HgZn2S3 (Fdd2)

The starting structure is a calculated one from the Alexandria database (agm005849931).

Structure relaxed by r2SCAN in the program VASP. Also run on that structure: the hybrid HSE06 (VASP). Relaxed separately: PBEsol (VASP) and the machine-learned potential MACE-MPA-0+D3(BJ).

Computing times, on virtual CPUs of a shared AMD EPYC server
Method | k-points | One run
r2SCAN (VASP) | 3×3×3 | not given
r2SCAN (GPAW) | 3×3×3 | 61 min on 8 CPUs
PBEsol (VASP) | 3×3×3 | not given
GLLB-SC (GPAW) | 3×3×3 | 2.6 min on 6 CPUs
HSE06 (VASP) | 2×2×2 | not given
MACE-MPA-0+D3(BJ) | n/a | under 1 s on 1 CPU
One run is the wall time to compute the 24-atom cell from scratch, at fixed geometry with those k-points, plus any analysis of its bands, orbitals and charges, which differs between methods.

Spin-orbit coupling is left out of the properties listed below, though the crystal holds Hg. The formation energy's elemental references include the S8 molecule.

Orthorhombic, Fdd2 (No. 43), with a = 7.882 Å, b = 23.652 Å, c = 11.061 Å
S 16b (0.001, 0.2415, 0.3660), 16b (0.266, 0.1708, 0.1276), 16b (0.232, 0.1676, 0.6332)
Zn 8a (0, 0, 0.5009), 8a (0, 0, 0.0006), 16b (0.000, 0.3350, 0.0007)
Hg 16b (0.246, 0.0793, 0.2499)

Zn has 4 S at 2.32 to 2.36 Å; Hg has 4 S at 2.55 to 2.56 Å.

Property | Method and value
Band gap (eV) | r2SCAN gives 1.46, HSE06 gives 2.14, PBEsol gives 0.99
Formation energy (eV/atom) | r2SCAN gives −0.709, PBEsol gives −0.590, MACE-MPA-0+D3(BJ) gives −0.640
Volume per atom (Å³) | r2SCAN gives 21.48, PBEsol gives 21.08, MACE-MPA-0+D3(BJ) gives 21.39
Bulk modulus (GPa) | PBEsol gives 72, MACE-MPA-0+D3(BJ) gives 71
Harmonic-mean electron mass (m_e) | r2SCAN gives 0.151, PBEsol gives 0.113
Harmonic-mean hole mass (m_e) | r2SCAN gives 0.35, PBEsol gives 0.28
Shear modulus (GPa) | PBEsol gives 27, MACE-MPA-0+D3(BJ) gives 24

In r2SCAN the gap is direct; the valence edge is mainly S p; the conduction edge is mainly S s, Hg s and Zn s.

At 0 K, PBEsol finds no imaginary vibration at the zone centre.